Computed properties of HfGeSeTe3 (Cmc21)

This crystal was built from ZrGeSeTe3 (Cmc21) by replacing Zr by Hf.

VASP relaxed the cell in r2SCAN+D3(BJ), with PBE PAW potentials (Ge_d, Se, Te, Hf_pv), a 500 eV cutoff, Gaussian smearing of 0.1 eV. That geometry also served for the hybrid HSE06+D3(BJ) (VASP). A copy was also relaxed with rev-vdW-DF2 (VASP).

Computing times, on virtual CPUs of a shared Intel Xeon server
Method | k-points | One run
r2SCAN+D3(BJ) (VASP) | 8×8×3 | not given
r2SCAN+D3(BJ) (GPAW) | 8×8×3 | 14 min on 8 CPUs
rev-vdW-DF2 (VASP) | 8×8×3 | not given
MS1 (VASP) | 8×8×3 | not given
HSE06+D3(BJ) (VASP) | 5×5×2 | not given
One run is the wall time to compute the 12-atom cell from scratch, at fixed geometry with those k-points, plus any analysis of its bands, orbitals and charges, which differs between methods.

Spin-orbit coupling is left out of the properties listed below, though the crystal holds Te.

Orthorhombic, Cmc21 (No. 36), with a = 3.929 Å, b = 16.795 Å, c = 10.458 Å
Ge 4a (0, 0.7250, 0.3101)
Se 4a (0, 0.2411, 0.5783)
Hf 4a (0, 0.1559, 0.9999)
Te 4a (0, 0.1197, 0.2837), 4a (0, 0.3905, 0.2982), 4a (0, 0.5254, 0.0223)

Hf has 1 Ge at 2.82, 2 Se at 2.74 and 5 Te at 2.95 to 3.03 Å.

Property | r2SCAN+D3(BJ) | HSE06+D3(BJ) | rev-vdW-DF2
Band gap (eV) | 0.66 | 0.97 | 0.35
Formation energy (eV/atom) | −0.639 | n/a | −0.551
Volume per atom (Å³) | 28.75 | n/a | 28.58
Harmonic-mean electron mass (m_e) | 0.434 | n/a | n/a
Harmonic-mean hole mass (m_e) | 0.48 | n/a | n/a

In r2SCAN+D3(BJ) the gap is indirect; the valence edge is mainly Te p and Hf d; the conduction edge is mainly Hf d and Te p.

At 0 K, the machine-learned potential PET-OMat-S+D3(BJ) finds no imaginary vibration in a supercell of 24 atoms.